Relaxed structures: CaSn2CuO4

In CaSn2CuO4, a fraction x of the Ca atoms was replaced by Cd. Every composition used one cell of 16 atoms with 2 of these sites, and the atoms and the lattice relaxed.

CaSn2CuO4 (P4mm), relaxed in r2SCAN+D3(BJ) (our DFT code):
{"group": "P4mm", "cell": {"a": 3.854, "c": 7.788}, "sites": [["Ca", "1a", 0, 0, 0.6735], ["Cu", "1b", 0.5, 0.5, 0.9118], ["O", "2c", 0, 0.5, 0.5222], ["O", "2c", 0, 0.5, 0.933], ["Sn", "1a", 0, 0, 0.1012], ["Sn", "1b", 0.5, 0.5, 0.403]]}

CaSn2CuO4 (P4mm), relaxed in PBE+D3(BJ) (our DFT code):
{"group": "P4mm", "cell": {"a": 3.892, "c": 7.786}, "sites": [["Ca", "1a", 0, 0, 0.6713], ["Cu", "1b", 0.5, 0.5, 0.9122], ["O", "2c", 0, 0.5, 0.5216], ["O", "2c", 0, 0.5, 0.9342], ["Sn", "1a", 0, 0, 0.1046], ["Sn", "1b", 0.5, 0.5, 0.4004]]}

CaSn2CuO4 (P4mm), relaxed in LDA (SIESTA):
{"group": "P4mm", "cell": {"a": 3.844, "c": 7.672}, "sites": [["Ca", "1b", 0.5, 0.5, 0.6764], ["Cu", "1a", 0, 0, 0.9046], ["O", "2c", 0, 0.5, 0.5256], ["O", "2c", 0, 0.5, 0.9309], ["Sn", "1a", 0, 0, 0.4013], ["Sn", "1b", 0.5, 0.5, 0.1047]]}

CaCdSn4Cu2O8 (I4mm), unstable to distortion according to a learned potential, relaxed in PBE+D3(BJ) (our DFT code):
{"group": "I4mm", "cell": {"a": 5.501, "c": 15.672}, "sites": [["Ca", "2a", 0, 0, 0.8385], ["Cd", "2a", 0, 0, 0.33], ["Cu", "4b", 0, 0.5, 0.4546], ["O", "8c", 0.2469, 0.2469, 0.9686], ["O", "8c", 0.2481, 0.2481, 0.7616], ["Sn", "2a", 0, 0, 0.053], ["Sn", "2a", 0, 0, 0.5487], ["Sn", "4b", 0, 0.5, 0.2]]}

CaCdSn4Cu2O8 (I4mm), unstable to distortion according to a learned potential, relaxed in LDA (SIESTA):
{"group": "I4mm", "cell": {"a": 5.427, "c": 15.386}, "sites": [["Ca", "2a", 0, 0, 0.8412], ["Cd", "2a", 0, 0, 0.3348], ["Cu", "4b", 0, 0.5, 0.4495], ["O", "8c", 0.2474, 0.2474, 0.9662], ["O", "8c", 0.2486, 0.2486, 0.764], ["Sn", "2a", 0, 0, 0.0532], ["Sn", "2a", 0, 0, 0.5493], ["Sn", "4b", 0, 0.5, 0.2007]]}

CdSn2CuO4 (P4mm), relaxed in r2SCAN+D3(BJ) (our DFT code):
{"group": "P4mm", "cell": {"a": 3.85, "c": 7.813}, "sites": [["Cd", "1a", 0, 0, 0.6704], ["Cu", "1b", 0.5, 0.5, 0.9034], ["O", "2c", 0, 0.5, 0.5272], ["O", "2c", 0, 0.5, 0.936], ["Sn", "1a", 0, 0, 0.096], ["Sn", "1b", 0.5, 0.5, 0.4038]]}

CdSn2CuO4 (P4mm), relaxed in PBE+D3(BJ) (our DFT code):
{"group": "P4mm", "cell": {"a": 3.889, "c": 7.841}, "sites": [["Cd", "1b", 0.5, 0.5, 0.6679], ["Cu", "1a", 0, 0, 0.9042], ["O", "2c", 0, 0.5, 0.5257], ["O", "2c", 0, 0.5, 0.9384], ["Sn", "1a", 0, 0, 0.4005], ["Sn", "1b", 0.5, 0.5, 0.0992]]}

CdSn2CuO4 (P4mm), relaxed in LDA (SIESTA):
{"group": "P4mm", "cell": {"a": 3.835, "c": 7.67}, "sites": [["Cd", "1b", 0.5, 0.5, 0.6773], ["Cu", "1a", 0, 0, 0.8922], ["O", "2c", 0, 0.5, 0.5315], ["O", "2c", 0, 0.5, 0.9322], ["Sn", "1a", 0, 0, 0.4025], ["Sn", "1b", 0.5, 0.5, 0.1005]]}
